Relaxed structures: InBNSb

Biaxial strain was applied to InBNSb in the (0001) plane. Positive strain is tensile. Indices refer to the conventional cell of the ordered crystal (P3m1). The atoms and the rest of the lattice relaxed, so that the only stress is the imposed one.

InBNSb (P3m1), relaxed in LDA (Quantum ESPRESSO):
{"group": "P3m1", "cell": {"a": 3.559, "c": 6.055}, "sites": [["B", "1a", 0, 0, 0.5723], ["In", "1c", "2/3", "1/3", 0.9523], ["N", "1a", 0, 0, 0.8229], ["Sb", "1c", "2/3", "1/3", 0.4126]]}

InBNSb (P3m1), relaxed in vdW-DF-C09 (SIESTA):
{"group": "P3m1", "cell": {"a": 3.628, "c": 6.149}, "sites": [["B", "1a", 0, 0, 0.571], ["In", "1c", "2/3", "1/3", 0.9528], ["N", "1a", 0, 0, 0.823], ["Sb", "1c", "2/3", "1/3", 0.4132]]}

InBNSb (P3m1), -1.2% biaxial strain in the (0001) plane, relaxed in r2SCAN (VASP):
{"group": "P3m1", "cell": {"a": 3.577, "c": 6.153}, "sites": [["B", "1a", 0, 0, 0.5729], ["In", "1c", "2/3", "1/3", 0.9525], ["N", "1a", 0, 0, 0.8217], ["Sb", "1c", "2/3", "1/3", 0.4129]]}

InBNSb (P3m1), -1.2% biaxial strain in the (0001) plane, relaxed in PBEsol (VASP):
{"group": "P3m1", "cell": {"a": 3.555, "c": 6.146}, "sites": [["B", "1a", 0, 0, 0.5733], ["In", "1c", "2/3", "1/3", 0.9531], ["N", "1a", 0, 0, 0.8212], ["Sb", "1c", "2/3", "1/3", 0.4124]]}

InBNSb (P3m1), -1.2% biaxial strain in the (0001) plane, relaxed in LDA (Quantum ESPRESSO):
{"group": "P3m1", "cell": {"a": 3.517, "c": 6.081}, "sites": [["B", "1a", 0, 0, 0.5725], ["In", "1c", "2/3", "1/3", 0.9537], ["N", "1a", 0, 0, 0.8218], ["Sb", "1c", "2/3", "1/3", 0.4121]]}

InBNSb (P3m1), +1.2% biaxial strain in the (0001) plane, relaxed in r2SCAN (VASP):
{"group": "P3m1", "cell": {"a": 3.664, "c": 6.108}, "sites": [["B", "1a", 0, 0, 0.5732], ["In", "1c", "2/3", "1/3", 0.9498], ["N", "1a", 0, 0, 0.8235], ["Sb", "1c", "2/3", "1/3", 0.4136]]}

InBNSb (P3m1), +1.2% biaxial strain in the (0001) plane, relaxed in PBEsol (VASP):
{"group": "P3m1", "cell": {"a": 3.641, "c": 6.096}, "sites": [["B", "1a", 0, 0, 0.5732], ["In", "1c", "2/3", "1/3", 0.9504], ["N", "1a", 0, 0, 0.8231], ["Sb", "1c", "2/3", "1/3", 0.4133]]}

InBNSb (P3m1), +1.2% biaxial strain in the (0001) plane, relaxed in LDA (Quantum ESPRESSO):
{"group": "P3m1", "cell": {"a": 3.602, "c": 6.031}, "sites": [["B", "1a", 0, 0, 0.5722], ["In", "1c", "2/3", "1/3", 0.9509], ["N", "1a", 0, 0, 0.8238], ["Sb", "1c", "2/3", "1/3", 0.413]]}

InBNSb (P3m1), +2.4% biaxial strain in the (0001) plane, relaxed in r2SCAN (VASP):
{"group": "P3m1", "cell": {"a": 3.707, "c": 6.088}, "sites": [["B", "1a", 0, 0, 0.5736], ["In", "1c", "2/3", "1/3", 0.9485], ["N", "1a", 0, 0, 0.8241], ["Sb", "1c", "2/3", "1/3", 0.4138]]}

InBNSb (P3m1), +2.4% biaxial strain in the (0001) plane, relaxed in PBEsol (VASP):
{"group": "P3m1", "cell": {"a": 3.684, "c": 6.075}, "sites": [["B", "1a", 0, 0, 0.5734], ["In", "1c", "2/3", "1/3", 0.9491], ["N", "1a", 0, 0, 0.8239], ["Sb", "1c", "2/3", "1/3", 0.4137]]}

InBNSb (P3m1), +2.4% biaxial strain in the (0001) plane, relaxed in LDA (Quantum ESPRESSO):
{"group": "P3m1", "cell": {"a": 3.645, "c": 6.01}, "sites": [["B", "1a", 0, 0, 0.5724], ["In", "1c", "2/3", "1/3", 0.9495], ["N", "1a", 0, 0, 0.8246], ["Sb", "1c", "2/3", "1/3", 0.4134]]}

InBNSb (P3m1), +2.4% biaxial strain in the (0001) plane, relaxed in vdW-DF-C09 (SIESTA):
{"group": "P3m1", "cell": {"a": 3.715, "c": 6.109}, "sites": [["B", "1a", 0, 0, 0.5713], ["In", "1c", "2/3", "1/3", 0.9502], ["N", "1a", 0, 0, 0.8245], ["Sb", "1c", "2/3", "1/3", 0.414]]}

InBNSb (P3m1), +2.4% biaxial strain in the (0001) plane, other dimensions held, relaxed in r2SCAN (VASP):
{"group": "P3m1", "cell": {"a": 3.707, "c": 6.129}, "sites": [["B", "1a", 0, 0, 0.5742], ["In", "1c", "2/3", "1/3", 0.9485], ["N", "1a", 0, 0, 0.8232], ["Sb", "1c", "2/3", "1/3", 0.4141]]}

InBNSb (P3m1), +2.4% biaxial strain in the (0001) plane, other dimensions held, relaxed in PBEsol (VASP):
{"group": "P3m1", "cell": {"a": 3.684, "c": 6.12}, "sites": [["B", "1a", 0, 0, 0.574], ["In", "1c", "2/3", "1/3", 0.9491], ["N", "1a", 0, 0, 0.8228], ["Sb", "1c", "2/3", "1/3", 0.4141]]}

InBNSb (P3m1), +2.4% biaxial strain in the (0001) plane, other dimensions held, relaxed in LDA (Quantum ESPRESSO):
{"group": "P3m1", "cell": {"a": 3.645, "c": 6.055}, "sites": [["B", "1a", 0, 0, 0.5731], ["In", "1c", "2/3", "1/3", 0.9496], ["N", "1a", 0, 0, 0.8235], ["Sb", "1c", "2/3", "1/3", 0.4138]]}
